Sn5Ge4Si3 (P3m1)

The starting structure is that of Ge (P6_3/mmc), with 5/12 of the Ge replaced by Sn and 1/4 of the Ge replaced by Si in one ordered arrangement.

Structure relaxed by r2SCAN in our DFT code. Relaxed separately: PBEsol (our DFT code).

Computing times, on virtual CPUs of a shared AMD EPYC server
Method | k-points | One run
r2SCAN (our DFT code) | 8×8×2 | 2.1 min on 1 CPU
r2SCAN (VASP) | 8×8×2 | not given
PBEsol (our DFT code) | 8×8×2 | 77 s on 1 CPU
OFR2 (VASP) | 8×8×2 | not given
r2SCAN+SOC (our DFT code) | 8×8×2 | 2 min on 2 CPUs
HSE06 (VASP) | 8×8×2 | not given
sX-LDA (VASP) | 5×5×1 | not given
One run is the wall time to compute the 12-atom cell from scratch, at fixed geometry with those k-points, plus any analysis of its bands, orbitals and charges, which differs between methods. HSE06 (VASP) takes its exact exchange from every second k-point along each axis.

The hardness isn't simulated, but is estimated as 0.151 times the shear modulus, by Teter's empirical rule. In tests on known covalent crystals, that was typically within 20% of the measured hardness, and at times 50% off. It leaves out the hardening of real samples by alloying, dopants and other defects.

data_Sn5Ge4Si3
_symmetry_space_group_name_H-M 'P3m1'
_symmetry_Int_Tables_number 156
_cell_length_a 4.212
_cell_length_b 4.212
_cell_length_c 21.037
_cell_angle_alpha 90
_cell_angle_beta 90
_cell_angle_gamma 120
loop_
_atom_site_label
_atom_site_fract_x
_atom_site_fract_y
_atom_site_fract_z
Si1 0.3333 0.6667 0.1326
Si2 0 0 0.662
Si3 0.3333 0.6667 0.8117
Ge1 0.3333 0.6667 0.4923
Ge2 0.3333 0.6667 0.6958
Ge3 0 0 0.8454
Ge4 0 0 0.9634
Sn1 0.3333 0.6667 0.0083
Sn2 0 0 0.1746
Sn3 0 0 0.3088
Sn4 0.3333 0.6667 0.3675
Sn5 0 0 0.5375

Property | Method and value
Formation energy (eV/atom) | r2SCAN gives 0.145, PBEsol gives 0.129
Volume per atom (Å³) | r2SCAN gives 26.94, PBEsol gives 26.64
Bulk modulus (GPa) | PBEsol gives 57
Vickers hardness estimate (GPa) | PBEsol gives 4.4

It has no band gap in r2SCAN. It has none in HSE06 either. The tight-binding model GFN1-xTB disagrees on the Vickers hardness estimate, giving 2.8 GPa.

At 0 K, PBEsol finds no imaginary vibration at the zone centre. In r2SCAN it is unstable against its elements.